Relaxed structures: CrSnS2

In CrSnS2, every Sn atom was replaced by Ge, Pt or Pb. Each began in the structure of CrSnS2, and the atoms and the lattice relaxed within its symmetry.

CrSnS2 (R-3m), spin-polarized, not the ground state, relaxed in r2SCAN:
{"group": "R-3m", "cell": {"a": 3.473, "c": 24.205}, "sites": [["Cr", "3a", 0, 0, 0], ["S", "6c", 0, 0, 0.3868], ["Sn", "3b", 0, 0, 0.5]]}

CrSnS2 (R-3m), spin-polarized, not the ground state, relaxed in HSE06:
{"group": "R-3m", "cell": {"a": 3.471, "c": 24.134}, "sites": [["Cr", "3a", 0, 0, 0], ["S", "6c", 0, 0, 0.3868], ["Sn", "3b", 0, 0, 0.5]]}

CrSnS2 (R-3m), spin-polarized, not the ground state, relaxed in HSE12s:
{"group": "R-3m", "cell": {"a": 3.476, "c": 24.133}, "sites": [["Cr", "3a", 0, 0, 0], ["S", "6c", 0, 0, 0.3869], ["Sn", "3b", 0, 0, 0.5]]}

CrGeS2 (R-3m), spin-polarized, not the ground state, unstable to distortion according to a learned potential, relaxed in r2SCAN:
{"group": "R-3m", "cell": {"a": 3.404, "c": 23.433}, "sites": [["Cr", "3a", 0, 0, 0], ["Ge", "3b", 0, 0, 0.5], ["S", "6c", 0, 0, 0.3897]]}

CrGeS2 (R-3m), spin-polarized, not the ground state, unstable to distortion according to a learned potential, relaxed in HSE06:
{"group": "R-3m", "cell": {"a": 3.424, "c": 23.242}, "sites": [["Cr", "3a", 0, 0, 0], ["Ge", "3b", 0, 0, 0.5], ["S", "6c", 0, 0, 0.3897]]}

CrGeS2 (R-3m), spin-polarized, not the ground state, unstable to distortion according to a learned potential, relaxed in HSE12s:
{"group": "R-3m", "cell": {"a": 3.432, "c": 23.245}, "sites": [["Cr", "3a", 0, 0, 0], ["Ge", "3b", 0, 0, 0.5], ["S", "6c", 0, 0, 0.3898]]}

CrPtS2 (R-3m), spin-polarized, unstable to distortion according to a learned potential, relaxed in r2SCAN (doubtful):
{"group": "R-3m", "cell": {"a": 3.351, "c": 21.559}, "sites": [["Cr", "3a", 0, 0, 0], ["Pt", "3b", 0, 0, 0.5], ["S", "6c", 0, 0, 0.3954]]}

CrPtS2 (R-3m), spin-polarized, unstable to distortion according to a learned potential, relaxed in HSE06 (doubtful):
{"group": "R-3m", "cell": {"a": 3.365, "c": 21.499}, "sites": [["Cr", "3a", 0, 0, 0], ["Pt", "3b", 0, 0, 0.5], ["S", "6c", 0, 0, 0.395]]}

CrPtS2 (R-3m), spin-polarized, unstable to distortion according to a learned potential, relaxed in HSE12s (doubtful):
{"group": "R-3m", "cell": {"a": 3.386, "c": 21.46}, "sites": [["Cr", "3a", 0, 0, 0], ["Pt", "3b", 0, 0, 0.5], ["S", "6c", 0, 0, 0.3948]]}

CrPbS2 (R-3m), spin-polarized, relaxed in r2SCAN:
{"group": "R-3m", "cell": {"a": 3.494, "c": 24.959}, "sites": [["Cr", "3a", 0, 0, 0], ["Pb", "3b", 0, 0, 0.5], ["S", "6c", 0, 0, 0.385]]}

CrPbS2 (R-3m), spin-polarized, relaxed in HSE06:
{"group": "R-3m", "cell": {"a": 3.509, "c": 24.743}, "sites": [["Cr", "3a", 0, 0, 0], ["Pb", "3b", 0, 0, 0.5], ["S", "6c", 0, 0, 0.3851]]}

CrPbS2 (R-3m), spin-polarized, relaxed in HSE12s:
{"group": "R-3m", "cell": {"a": 3.516, "c": 24.705}, "sites": [["Cr", "3a", 0, 0, 0], ["Pb", "3b", 0, 0, 0.5], ["S", "6c", 0, 0, 0.3852]]}

CrGeS2 (R-3m), held on the lattice of CrSnS2, spin-polarized, relaxed in PBEsol:
{"group": "R-3m", "cell": {"a": 3.401, "c": 24.175}, "sites": [["Cr", "3a", 0, 0, 0], ["Ge", "3b", 0, 0, 0.5], ["S", "6c", 0, 0, 0.3878]]}

CrGeS2 (R-3m), held on the lattice of CrSnS2, spin-polarized, relaxed in r2SCAN:
{"group": "R-3m", "cell": {"a": 3.473, "c": 24.205}, "sites": [["Cr", "3a", 0, 0, 0], ["Ge", "3b", 0, 0, 0.5], ["S", "6c", 0, 0, 0.3883]]}

CrGeS2 (R-3m), held on the lattice of CrSnS2, spin-polarized, relaxed in HSE06:
{"group": "R-3m", "cell": {"a": 3.472, "c": 24.132}, "sites": [["Cr", "3a", 0, 0, 0], ["Ge", "3b", 0, 0, 0.5], ["S", "6c", 0, 0, 0.3886]]}

CrGeS2 (R-3m), held on the lattice of CrSnS2, spin-polarized, relaxed in HSE12s:
{"group": "R-3m", "cell": {"a": 3.476, "c": 24.13}, "sites": [["Cr", "3a", 0, 0, 0], ["Ge", "3b", 0, 0, 0.5], ["S", "6c", 0, 0, 0.3887]]}
